Relaxed structures: AlCu

Biaxial strain was applied to AlCu in the (0001) plane. Positive strain is tensile. The atoms and the rest of the lattice relaxed, so that the only stress is the imposed one.

AlCu (P-6m2), +0.8% biaxial strain in the (0001) plane, relaxed in LDA (VASP):
{"group": "P-6m2", "cell": {"a": 2.753, "c": 3.968}, "sites": [["Al", "1b", 0, 0, 0.5], ["Cu", "1e", "2/3", "1/3", 0]]}

AlCu (P-6m2), +1.6% biaxial strain in the (0001) plane, relaxed in LDA (VASP):
{"group": "P-6m2", "cell": {"a": 2.775, "c": 3.944}, "sites": [["Al", "1b", 0, 0, 0.5], ["Cu", "1e", "2/3", "1/3", 0]]}

AlCu (P-6m2), +2.4% biaxial strain in the (0001) plane, relaxed in LDA (VASP):
{"group": "P-6m2", "cell": {"a": 2.797, "c": 3.923}, "sites": [["Al", "1b", 0, 0, 0.5], ["Cu", "1e", "2/3", "1/3", 0]]}

AlCu (P-6m2), +2.4% biaxial strain in the (0001) plane, other dimensions held, relaxed in LDA (VASP):
{"group": "P-6m2", "cell": {"a": 2.797, "c": 3.989}, "sites": [["Al", "1b", 0, 0, 0.5], ["Cu", "1e", "2/3", "1/3", 0]]}
